Relaxed structures: Cs2Ba3Sr3

In Cs2Ba3Sr3, every Cs atom was replaced by Na, K or Rb. Each began in the structure of Cs2Ba3Sr3, and the atoms and the lattice relaxed within its symmetry.

Rb2Ba3Sr3 (R3m), held on the lattice of Cs2Ba3Sr3, relaxed in PBE (VASP):
{"group": "R3m", "cell": {"a": 7.235, "c": 35.484}, "sites": [["Ba", "3a", 0, 0, 0.1248], ["Ba", "3a", 0, 0, 0.3749], ["Ba", "3a", 0, 0, 0.6253], ["Rb", "3a", 0, 0, 0.5009], ["Rb", "3a", 0, 0, 0.999], ["Sr", "3a", 0, 0, 0.249], ["Sr", "3a", 0, 0, 0.751], ["Sr", "3a", 0, 0, 0.8751]]}
